Trigonal In4BN3As2 from first principles

In4BN3As2 was modelled from In4AlN3P2 (R3m; itself made from InN by substitution) by replacing P by As, then replacing Al by B.

VASP relaxed the cell in PBE, with PBE PAW potentials (B, N, As, In_d), a 520 eV cutoff, Gaussian smearing of 0.1 eV. A copy was also relaxed with the machine-learned potential PET-MAD-S 1.6.

Computing times, on virtual CPUs of a shared server
Method | k-points | Work | Runs | Total CPU time
PBE (VASP) | 9×9×9 | 3 cells of 10 atoms, relaxed | 16 | 2.8 h
PET-MAD-S 1.6 | n/a | 3 cells of 10 atoms, relaxed, some with phonons and elastic constants | 153 | 1.8 min
This crystal was computed as one of a series. A total includes any relaxation, mostly from another method's geometry, and further runs for band edges, spin states, other properties or references, whose cells and meshes can differ.

A machine-learned potential finds that this structure, once disturbed, distorts and gains at least 358 meV per atom. The density of states is a broadened average over interpolated bands, and can be 20% or more from the value at the Fermi level itself.

data_In4BN3As2
_symmetry_space_group_name_H-M 'R3m'
_symmetry_Int_Tables_number 160
_cell_length_a 3.748
_cell_length_b 3.748
_cell_length_c 46.701
_cell_angle_alpha 90
_cell_angle_beta 90
_cell_angle_gamma 120
loop_
_atom_site_label
_atom_site_fract_x
_atom_site_fract_y
_atom_site_fract_z
N1 0 0 0.0416
N2 0 0 0.4349
N3 0 0 0.6676
B1 0 0 0.0112
As1 0 0 0.8402
As2 0 0 0.2587
In1 0 0 0.3882
In2 0 0 0.7821
In3 0 0 0.2029
In4 0 0 0.6225

Method | Formation energy (eV/atom) | Volume per atom (Å³) | Density of states at E_F (states/eV per atom)
PBE | 0.394 | 18.94 | 0.20
PET-MAD-S 1.6 | 0.259 | 18.19 | n/a

It has no band gap in PBE.

At 0 K, PET-MAD-S 1.6 finds it unstable, with imaginary vibration at the zone centre (down to 372i cm⁻¹). In PBE it is unstable against its elements.